Crystal record: As2SnTeSe4 (P1)

As2SnTeSe4 was modelled from Sb2SnSe5 (P1) by replacing 20% of the Se by Te in an ordered pattern, then replacing Sb by As.

Method
PBEsol: plane-wave DFT (VASP), gave the structure
G0W0@HSE06: many-body GW (VASP), at the PBEsol geometry

Computing times, on virtual CPUs of a shared Intel Xeon server
Method | k-points | One run
PBEsol (VASP) | 4×5×4 | 2.4 min on 1 CPU
r2SCAN (VASP) | 4×5×4 | 3.3 min on 2 CPUs
OFR2 (VASP) | 4×5×4 | 7.6 min on 1 CPU
Hartree-Fock (VASP) | 2×3×3 | 5.4 min on 6 CPUs
HSE06 (VASP) | 2×3×3 | 2.5 min on 6 CPUs
G0W0@HSE06 (VASP) | 2×3×2 | 29 min on 16 CPUs
evGW0@r2SCAN (VASP) | 2×3×2 | 21 min on 16 CPUs
One run is the wall time to compute the 8-atom cell from scratch, at fixed geometry with those k-points, plus any analysis of its bands, orbitals and charges, which differs between methods.

The G0W0@HSE06 k-mesh misses a band edge, which was reached by a step of 0.38 eV along the PBEsol bands. Spin-orbit coupling is left out of the properties listed below, though the crystal holds Te.

Structure
The crystal is triclinic (P1). Its primitive cell in extended XYZ format, in Å:
8
Lattice="6.7067 -0.0313 -0.1992 -1.7829 6.0533 -0.1334 -0.5254 -3.3399 5.9725" pbc="T T T"
Te 1.238 -0.712 4.305
Se 2.285 0.232 1.214
Se 3.597 4.371 1.189
Se 4.759 -1.444 5.439
Se 4.928 1.504 3.289
Sn -2.246 2.571 5.804
As -1.005 3.516 2.256
As 2.769 -2.742 4.967

Properties
Method | Band gap (eV) | Formation energy (eV/atom) | Volume per atom (Å³)
PBEsol | 0.71 | −0.068 | 29.67
G0W0@HSE06 | 1.64 | n/a | n/a

In PBEsol the gap is indirect; the valence edge is mainly Te p and Se p; the conduction edge is mainly Se p and Sn s. The self-consistent evGW0@r2SCAN in the program VASP gives a band gap of 1.62 eV. Hartree-Fock typically makes a semiconductor's gap 5.9 eV too wide. Hartree-Fock in the program VASP disagrees on the band gap, giving 6.80 eV. r2SCAN in the program VASP disagrees on the volume per atom, giving 33.59 Å³.

Stability
At 0 K, the machine-learned potential PET-OMAD-S+D3(BJ) finds no imaginary vibration in a supercell of 64 atoms.